Relaxed structures: MnPtPd2

In MnPtPd2, one Mn atom in 8 was replaced by Cr or Co. All runs used one cell of 32 atoms, in which the atoms and the lattice relaxed.

Cr substituting for Mn in MnPtPd2 (P4/mmm), 1 in 8, spin-polarized, relaxed in r2SCAN:
{"group": "I4/mmm", "cell": {"a": 11.04, "c": 7.801}, "sites": [["Cr", "2a", 0, 0, 0], ["Mn", "2b", 0, 0, 0.5], ["Mn", "4c", 0, 0.5, 0], ["Mn", "8h", 0.2499, 0.2499, 0], ["Pd", "16k", 0.1249, 0.3751, 0.25], ["Pd", "16m", 0.125, 0.125, 0.2511], ["Pt", "8i", 0, 0.2477, 0], ["Pt", "8j", 0, 0.2505, 0.5]]}

Cr substituting for Mn in MnPtPd2 (P4/mmm), 1 in 8, spin-polarized, relaxed in PBEsol:
{"group": "I4/mmm", "cell": {"a": 10.863, "c": 7.749}, "sites": [["Cr", "2a", 0, 0, 0], ["Mn", "2b", 0, 0, 0.5], ["Mn", "4c", 0, 0.5, 0], ["Mn", "8h", 0.2498, 0.2498, 0.5], ["Pd", "16k", 0.125, 0.375, 0.25], ["Pd", "16m", 0.1246, 0.1246, 0.2499], ["Pt", "8i", 0, 0.2477, 0], ["Pt", "8j", 0, 0.2501, 0.5]]}

Co substituting for Mn in MnPtPd2 (P4/mmm), 1 in 8, spin-polarized, relaxed in r2SCAN:
{"group": "I4/mmm", "cell": {"a": 11.017, "c": 7.795}, "sites": [["Co", "2a", 0, 0, 0], ["Mn", "2b", 0, 0, 0.5], ["Mn", "4c", 0, 0.5, 0], ["Mn", "8h", 0.249, 0.249, 0.5], ["Pd", "16k", 0.1252, 0.3748, 0.25], ["Pd", "16m", 0.1241, 0.1241, 0.2476], ["Pt", "8i", 0, 0.2483, 0], ["Pt", "8j", 0, 0.249, 0.5]]}

Co substituting for Mn in MnPtPd2 (P4/mmm), 1 in 8, spin-polarized, relaxed in PBEsol:
{"group": "I4/mmm", "cell": {"a": 10.878, "c": 7.73}, "sites": [["Co", "2a", 0, 0, 0], ["Mn", "2b", 0, 0, 0.5], ["Mn", "4c", 0, 0.5, 0], ["Mn", "8h", 0.2491, 0.2491, 0.5], ["Pd", "16k", 0.1252, 0.3748, 0.25], ["Pd", "16m", 0.1241, 0.1241, 0.2476], ["Pt", "8i", 0, 0.2484, 0], ["Pt", "8j", 0, 0.2491, 0.5]]}
